Relaxed structures: LaScAgGa

One point defect at a time was put into LaScAgGa: Ag vacancy; Sc-on-La antisite. The perfect cell has 32 atoms. Its lattice was held, and the atoms relaxed.

LaScAgGa (F-43m), relaxed in PBEsol:
{"group": "F-43m", "cell": {"a": 7.151}, "sites": [["Ag", "4d", 0.25, 0.25, 0.75], ["Ga", "4c", 0.25, 0.25, 0.25], ["La", "4a", 0, 0, 0], ["Sc", "4b", 0, 0, 0.5]]}

LaScAgGa (F-43m), relaxed in r2SCAN+SOC:
{"group": "F-43m", "cell": {"a": 7.239}, "sites": [["Ag", "4d", 0.25, 0.25, 0.75], ["Ga", "4c", 0.25, 0.25, 0.25], ["La", "4a", 0, 0, 0], ["Sc", "4b", 0, 0, 0.5]]}

A neutral Ag vacancy in LaScAgGa (F-43m), 32-atom cell, relaxed in r2SCAN:
{"group": "F-43m", "cell": {"a": 14.484}, "sites": [["Ag", "4c", 0.25, 0.25, 0.25], ["Ag", "24f", 0, 0, 0.2586], ["Ga", "4a", 0, 0, 0], ["Ga", "4b", 0, 0, 0.5], ["Ga", "24g", 0.0004, 0.25, 0.25], ["La", "16e", 0.1247, 0.1247, 0.1247], ["La", "16e", 0.1321, 0.1321, 0.6321], ["Sc", "16e", 0.1213, 0.1213, 0.8787], ["Sc", "16e", 0.1225, 0.1225, 0.3775]]}

A neutral Ag vacancy in LaScAgGa (F-43m), 32-atom cell, relaxed in PBEsol:
{"group": "F-43m", "cell": {"a": 14.302}, "sites": [["Ag", "4c", 0.25, 0.25, 0.25], ["Ag", "24f", 0, 0, 0.2603], ["Ga", "4a", 0, 0, 0], ["Ga", "4b", 0, 0, 0.5], ["Ga", "24g", 0.0019, 0.25, 0.25], ["La", "16e", 0.1237, 0.1237, 0.1237], ["La", "16e", 0.1329, 0.1329, 0.6329], ["Sc", "16e", 0.1218, 0.1218, 0.8782], ["Sc", "16e", 0.123, 0.123, 0.377]]}

A neutral Ag vacancy in LaScAgGa (F-43m), 32-atom cell, relaxed in r2SCAN+SOC:
{"group": "F-43m", "cell": {"a": 14.478}, "sites": [["Ag", "4c", 0.25, 0.25, 0.25], ["Ag", "24f", 0, 0, 0.2585], ["Ga", "4a", 0, 0, 0], ["Ga", "4b", 0, 0, 0.5], ["Ga", "24g", 0.0004, 0.25, 0.25], ["La", "16e", 0.1248, 0.1248, 0.1248], ["La", "16e", 0.1322, 0.1322, 0.6322], ["Sc", "16e", 0.1213, 0.1213, 0.8787], ["Sc", "16e", 0.1225, 0.1225, 0.3775]]}

A neutral Sc-on-La antisite in LaScAgGa (F-43m), 32-atom cell, relaxed in r2SCAN:
{"group": "F-43m", "cell": {"a": 14.484}, "sites": [["Ag", "16e", 0.1106, 0.1106, 0.1106], ["Ag", "16e", 0.1267, 0.1267, 0.6267], ["Ga", "16e", 0.1179, 0.1179, 0.8821], ["Ga", "16e", 0.124, 0.124, 0.376], ["La", "4b", 0, 0, 0.5], ["La", "24g", 0.0044, 0.25, 0.25], ["Sc", "4a", 0, 0, 0], ["Sc", "4c", 0.25, 0.25, 0.25], ["Sc", "4d", 0.25, 0.25, 0.75], ["Sc", "24f", 0, 0, 0.2469]]}

A neutral Sc-on-La antisite in LaScAgGa (F-43m), 32-atom cell, relaxed in PBEsol:
{"group": "F-43m", "cell": {"a": 14.302}, "sites": [["Ag", "16e", 0.1109, 0.1109, 0.1109], ["Ag", "16e", 0.1262, 0.1262, 0.6262], ["Ga", "16e", 0.1181, 0.1181, 0.8819], ["Ga", "16e", 0.124, 0.124, 0.376], ["La", "4b", 0, 0, 0.5], ["La", "24g", 0.0045, 0.25, 0.25], ["Sc", "4a", 0, 0, 0], ["Sc", "4c", 0.25, 0.25, 0.25], ["Sc", "4d", 0.25, 0.25, 0.75], ["Sc", "24f", 0, 0, 0.2474]]}

A neutral Sc-on-La antisite in LaScAgGa (F-43m), 32-atom cell, relaxed in r2SCAN+SOC:
{"group": "F-43m", "cell": {"a": 14.478}, "sites": [["Ag", "16e", 0.1105, 0.1105, 0.1105], ["Ag", "16e", 0.1267, 0.1267, 0.6267], ["Ga", "16e", 0.1178, 0.1178, 0.8822], ["Ga", "16e", 0.124, 0.124, 0.376], ["La", "4b", 0, 0, 0.5], ["La", "24g", 0.0045, 0.25, 0.25], ["Sc", "4a", 0, 0, 0], ["Sc", "4c", 0.25, 0.25, 0.25], ["Sc", "4d", 0.25, 0.25, 0.75], ["Sc", "24f", 0, 0, 0.2469]]}
